Relaxed structures: LaTi2TaO8

Films of LaTi2TaO8 with (100) faces were cut to different thicknesses. Each has the bulk's composition, and bare surfaces. The in-plane lattice was held at the bulk's, and all atoms relaxed.

The (100) surface of LaTi2TaO8 (I-4m2), 3.5 Å film, relaxed in PBE (GPAW):
12
Lattice="7.1017 0 0 0 6.3917 0 0 0 15.9761" pbc="T T F"
O 3.551 4.876 6.723
O 0 6.026 6.683
O 2.355 1.295 7.988
O 4.747 1.295 7.988
La 0 1.518 7.988
Ta 3.551 3.5 7.988
O 1.511 3.655 7.988
O 5.59 3.655 7.988
Ti 0 4.837 7.988
Ti 3.551 6.38 7.988
O 3.551 4.876 9.253
O 0 6.026 9.293

The (100) surface of LaTi2TaO8 (I-4m2), 7.1 Å film, relaxed in PBE (GPAW):
24
Lattice="7.1017 0 0 0 6.3917 0 0 0 19.523" pbc="T T F"
O 3.551 4.558 6.676
O 0 5.902 7.123
O 2.339 1.396 7.306
O 4.763 1.396 7.306
Ti 3.551 6.316 7.453
Ta 3.551 2.985 7.794
O 1.495 3.623 8.122
O 5.607 3.623 8.122
La 0 1.564 8.187
Ti 0 4.688 8.363
O 3.551 5.895 9.123
O 3.551 2.8 9.716
O 0 5.996 9.807
O 0 2.699 10.4
Ti 3.551 1.492 11.16
La 3.551 4.759 11.336
O 2.056 0.427 11.401
O 5.046 0.427 11.401
Ta 0 6.181 11.729
Ti 0 3.12 12.07
O 1.212 4.591 12.217
O 5.89 4.591 12.217
O 3.551 2.706 12.4
O 0 1.362 12.847

The (100) surface of LaTi2TaO8 (I-4m2), 10.6 Å film, relaxed in PBE (GPAW):
36
Lattice="7.1017 0 0 0 6.3917 0 0 0 23.07" pbc="T T F"
O 3.551 4.467 6.814
O 0 5.78 6.925
O 2.365 1.359 7.447
O 4.736 1.359 7.447
Ti 3.551 6.257 7.573
La 0 1.477 7.998
Ta 3.551 2.966 8.008
O 1.511 3.573 8.251
O 5.591 3.573 8.251
Ti 0 4.663 8.262
O 3.551 5.804 9.222
O 0 5.96 9.612
O 3.551 2.807 10.012
O 0 1.934 10.302
Ta 0 0.135 11.535
O 2.068 0.675 11.535
O 5.034 0.675 11.535
Ti 3.551 1.719 11.535
Ti 0 3.288 11.535
O 1.255 4.599 11.535
O 5.847 4.599 11.535
La 3.551 4.993 11.535
O 0 1.934 12.768
O 3.551 2.807 13.058
O 0 5.96 13.458
O 3.551 5.804 13.848
O 1.511 3.573 14.819
O 5.591 3.573 14.819
Ti 0 4.663 14.808
La 0 1.477 15.072
Ta 3.551 2.966 15.062
Ti 3.551 6.257 15.497
O 2.365 1.359 15.623
O 4.736 1.359 15.623
O 0 5.78 16.145
O 3.551 4.467 16.256

The (100) surface of LaTi2TaO8 (I-4m2), 10.6 Å film, relaxed in r2SCAN (VASP):
36
Lattice="7.0474 0 0 0 6.3652 0 0 0 23.07" pbc="T T F"
O 3.524 4.451 6.854
O 0 5.745 6.958
O 2.347 1.357 7.475
O 4.7 1.357 7.475
Ti 3.524 6.234 7.598
La 0 1.47 8.018
Ta 3.524 2.957 8.038
O 1.508 3.559 8.292
O 5.54 3.559 8.292
Ti 0 4.641 8.298
O 3.524 5.788 9.248
O 0 5.939 9.626
O 3.524 2.791 10.026
O 0 1.926 10.306
Ta 0 0.135 11.535
O 2.041 0.67 11.535
O 5.006 0.67 11.535
Ti 3.524 1.703 11.535
Ti 0 3.27 11.535
O 1.244 4.581 11.535
O 5.803 4.581 11.535
La 3.524 4.965 11.535
O 0 1.926 12.764
O 3.524 2.791 13.044
O 0 5.939 13.444
O 3.524 5.788 13.822
O 1.508 3.559 14.778
O 5.54 3.559 14.778
Ti 0 4.641 14.772
Ta 3.524 2.957 15.032
La 0 1.47 15.052
Ti 3.524 6.234 15.472
O 2.347 1.357 15.595
O 4.7 1.357 15.595
O 0 5.745 16.112
O 3.524 4.451 16.216
